Crystal record: Hf3ZrSi2Te2 (P3m1)

Hf3ZrSi2Te2 was built from Hf3ZrC2Te2 (P3m1) by replacing C by Si.

How was it computed?
r2SCAN: meta-GGA DFT (our DFT code), gave the structure
PBEsol: plane-wave DFT (our DFT code), relaxed for itself
MACE-MPA-0: machine-learned potential, relaxed for itself

Computing times, on virtual CPUs of a shared AMD EPYC server
Method | k-points | One run
r2SCAN (our DFT code) | 12×12×3 | 97 s on 1 CPU
r2SCAN (VASP) | 12×12×3 | not given
PBEsol (our DFT code) | 12×12×3 | 64 s on 1 CPU
rSCAN (VASP) | 12×12×3 | not given
MS-B86bl (VASP) | 12×12×3 | not given
HSE06 (our DFT code) | 10×10×3 | 78 s on 8 CPUs
MACE-MPA-0 | n/a | under 1 s on 1 CPU
One run is the wall time to compute the 8-atom cell from scratch, at fixed geometry with those k-points, plus any analysis of its bands, orbitals and charges, which differs between methods.

The density of states is a broadened average over interpolated bands, and can be 20% or more from the value at the Fermi level itself.

Where are the atoms?
data_Hf3ZrSi2Te2
_symmetry_space_group_name_H-M 'P3m1'
_symmetry_Int_Tables_number 156
_cell_length_a 3.898
_cell_length_b 3.898
_cell_length_c 13.196
_cell_angle_alpha 90
_cell_angle_beta 90
_cell_angle_gamma 120
loop_
_atom_site_label
_atom_site_fract_x
_atom_site_fract_y
_atom_site_fract_z
Si1 0.6667 0.3333 0.4112
Si2 0.6667 0.3333 0.9144
Zr1 0.3333 0.6667 0.8098
Te1 0 0 0.6591
Te2 0.3333 0.6667 0.1627
Hf1 0 0 0.0156
Hf2 0 0 0.3101
Hf3 0.3333 0.6667 0.5126

What does the calculation predict?
Formation energy (eV/atom): r2SCAN gives −0.858, PBEsol gives −0.823, MACE-MPA-0 gives −0.776
Volume per atom (Å³): r2SCAN gives 21.70, PBEsol gives 21.03, MACE-MPA-0 gives 21.62
Bulk modulus (GPa): r2SCAN gives 107, PBEsol gives 112, MACE-MPA-0 gives 95
Density of states at E_F (states/eV per atom): r2SCAN gives 0.25, PBEsol gives 0.25
Shear modulus (GPa): r2SCAN gives 61, PBEsol gives 61, MACE-MPA-0 gives 72

It has no band gap in r2SCAN, and the states at the Fermi level are mainly Hf d and Zr d. It has none in HSE06 either.

What is known of its stability?
At 0 K, PBEsol finds no imaginary vibration at the zone centre.